Crystal record: CsKLi2Cd2O4 (Cm)

CsKLi2Cd2O4 was derived from CsLiCdO2 (P-1) by replacing 50% of the Cs by K in an ordered pattern.

Our DFT code relaxed the cell in HSE06, with our DFT code's soft PAW datasets, plane waves to 420 eV, Gaussian smearing of 0.02 eV. A copy was also relaxed with r2SCAN (our DFT code) and the machine-learned potential SevenNet-l3i5.

Computing times, on virtual CPUs of a shared AMD EPYC server
Method | k-points | One run
HSE06 (our DFT code) | 7×7×3 | 2 min on 4 CPUs
r2SCAN (our DFT code) | 7×7×3 | 93 s on 1 CPU
mBJ (VASP) | 7×7×3 | not given
MN12-L (VASP) | 7×7×3 | not given
M06 (VASP) | 4×4×2 | not given
SevenNet-l3i5 | n/a | under 1 s on 1 CPU
One run is the wall time to compute the 10-atom cell from scratch, at fixed geometry with those k-points, plus any analysis of its bands, orbitals and charges, which differs between methods.

data_CsKLi2Cd2O4
_symmetry_space_group_name_H-M 'Cm'
_symmetry_Int_Tables_number 8
_cell_length_a 11.509
_cell_length_b 3.622
_cell_length_c 8.111
_cell_angle_alpha 90
_cell_angle_beta 101.75
_cell_angle_gamma 90
loop_
_atom_site_label
_atom_site_fract_x
_atom_site_fract_y
_atom_site_fract_z
Li1 0.3108 0 0.4619
Li2 0.6892 0 0.55
O1 0.3706 0 0.2063
O2 0.6412 0 0.7818
O3 0.1391 0 0.4507
O4 0.8624 0 0.5593
Cd1 0.0481 0 0.6835
Cd2 0.953 0 0.3202
K1 0.3265 0 0.8448
Cs1 0.6593 0 0.1416

Property | HSE06 | r2SCAN | SevenNet-l3i5
Band gap (eV) | 2.73 | 1.81 | n/a
Formation energy (eV/atom) | −1.315 | −1.472 | −1.325
Volume per atom (Å³) | 16.55 | 16.46 | 17.36
Bulk modulus (GPa) | 49 | 51 | 42
Harmonic-mean electron mass (m_e) | n/a | 0.380 | n/a
Shear modulus (GPa) | 18 | 15 | 15

mBJ in the program VASP disagrees on the harmonic-mean electron mass, giving 0.498 m_e.

At 0 K, PBEsol in our DFT code finds no imaginary vibration at the zone centre. Its HSE06 energy of mixing from CsLiCdO2 and KLiCdO2 in the C2/m structure is +10 meV/atom.